Relaxed structures: FeCo3

One point defect at a time was put into FeCo3: Fe vacancy; O interstitial. The perfect cell has 32 atoms. Its lattice was held, and the atoms relaxed.

A neutral Fe vacancy in FeCo3 (I4/mmm), 32-atom cell, spin-polarized, relaxed in PBEsol:
31
Lattice="-6.9772 0 0 0 6.9772 0 1.7443 1.7443 -6.9878" pbc="T T T"
Co -3.488 1.744 -6.979
Co -0.001 1.746 -6.98
Co -5.233 3.489 -6.979
Co -1.743 3.527 -6.951
Co -3.45 5.234 -6.951
Co -0.037 5.231 -6.953
Co -1.746 6.94 -6.953
Co -5.231 6.977 -6.98
Fe -5.233 1.745 -5.253
Fe -1.745 1.744 -5.257
Fe -5.233 5.233 -5.257
Co -3.454 3.523 -5.236
Co -0.034 3.522 -5.233
Co -3.455 6.943 -5.233
Co -0.033 6.944 -5.226
Co -3.485 1.74 -3.506
Co -0.003 1.747 -3.502
Co -5.237 3.492 -3.506
Co -1.741 3.526 -3.526
Co -3.451 5.236 -3.526
Co -0.038 5.23 -3.522
Co -1.747 6.94 -3.522
Co -5.23 6.974 -3.502
Co -5.232 1.746 -1.76
Co -1.746 1.744 -1.777
Co -5.233 5.231 -1.777
Fe -3.489 3.489 -1.747
Fe 0 3.488 -1.715
Co -1.746 5.232 -1.741
Fe -3.489 6.977 -1.715
Fe -0.001 6.977 -1.734

A neutral Fe vacancy in FeCo3 (I4/mmm), 32-atom cell, spin-polarized, relaxed in r2SCAN:
31
Lattice="-7.0519 0 0 0 7.0519 0 1.763 1.763 -7.1127" pbc="T T T"
Co -3.521 1.764 -7.104
Co -0.005 1.769 -7.101
Co -5.287 3.531 -7.104
Co -1.765 3.563 -7.084
Co -3.489 5.287 -7.084
Co -0.038 5.288 -7.08
Co -5.283 7.047 -7.101
Co -1.764 7.014 -7.08
Fe -5.289 1.762 -5.356
Fe -1.765 1.76 -5.364
Fe -5.292 5.287 -5.364
Co -3.489 3.563 -5.321
Co -0.039 3.562 -5.316
Co -3.49 7.013 -5.316
Co -0.037 7.015 -5.306
Co -3.512 1.761 -3.578
Co -0.016 1.765 -3.574
Co -5.29 3.54 -3.578
Co -1.761 3.571 -3.584
Co -3.481 5.29 -3.584
Co -0.039 5.288 -3.573
Co -5.287 7.036 -3.574
Co -1.764 7.013 -3.573
Co -5.286 1.766 -1.81
Co -1.768 1.765 -1.795
Fe -3.52 3.531 -1.762
Fe -0.005 3.525 -1.757
Co -5.287 5.284 -1.795
Co -1.764 5.288 -1.771
Fe -3.527 7.047 -1.757
Fe 0 7.052 -1.76

A neutral O interstitial in FeCo3 (I4/mmm), 32-atom cell, spin-polarized, relaxed in PBEsol:
33
Lattice="-6.9772 0 0 0 6.9772 0 1.7443 1.7443 -6.9878" pbc="T T T"
Co -3.494 1.749 -6.979
Co 0.005 1.75 -6.983
Co -5.228 3.484 -6.979
Co -1.751 3.478 -6.986
Co -3.499 5.227 -6.986
Co -5.227 6.983 -6.983
Fe -1.739 5.238 -5.382
Fe -5.233 1.744 -5.266
Fe -1.742 1.743 -5.279
Co -3.506 3.471 -5.252
Co 0.018 3.471 -5.25
Fe -5.234 5.235 -5.279
Co -3.506 6.995 -5.25
Co 0.02 6.997 -5.262
Co -3.504 1.745 -3.499
Co 0.014 1.745 -3.504
Co -1.746 3.361 -3.492
Co -5.233 3.474 -3.499
Co -3.616 5.231 -3.492
O -1.745 5.232 -3.501
Co 0.127 5.234 -3.496
Co -5.232 6.991 -3.504
Co -1.743 7.105 -3.496
Co -5.234 1.743 -1.746
Co -1.745 1.743 -1.731
Fe -3.519 3.459 -1.698
Fe 0.028 3.46 -1.713
Co -5.234 5.232 -1.731
Fe -3.518 7.005 -1.713
Fe 0.029 7.006 -1.711
Co -1.745 5.232 -1.641
Co -1.735 3.484 -0.004
Co -3.493 5.243 -0.004

A neutral O interstitial in FeCo3 (I4/mmm), 32-atom cell, spin-polarized, relaxed in r2SCAN:
33
Lattice="-7.0519 0 0 0 7.0519 0 1.763 1.763 -7.1127" pbc="T T T"
Co -3.531 1.772 -7.105
Co 0.005 1.782 -7.108
Co -5.28 3.521 -7.105
Co -5.27 7.057 -7.108
Fe -1.76 5.292 -5.496
Fe -5.287 1.765 -5.372
Fe -1.763 1.763 -5.394
Fe -5.289 5.289 -5.394
Co 0.016 7.068 -5.355
Co -3.539 3.513 -5.328
Co 0.015 3.512 -5.327
Co -3.54 7.067 -5.327
Co -3.557 1.765 -3.558
Co 0.032 1.76 -3.567
Co -5.287 3.495 -3.558
O -1.764 5.288 -3.55
Co 0.158 5.295 -3.562
Co -5.292 7.084 -3.567
Co -1.757 7.21 -3.562
Co -1.767 3.366 -3.55
Co -3.686 5.285 -3.55
Co -5.292 1.76 -1.785
Co -1.762 1.758 -1.759
Co -5.294 5.29 -1.759
Fe -3.552 3.499 -1.72
Fe 0.025 3.498 -1.743
Co -1.759 5.292 -1.655
Fe -3.554 7.077 -1.743
Fe 0.026 7.078 -1.732
Co -3.536 1.744 -0.006
Co -5.308 3.516 -0.006
Co -1.745 3.508 -0.01
Co -3.544 5.307 -0.01
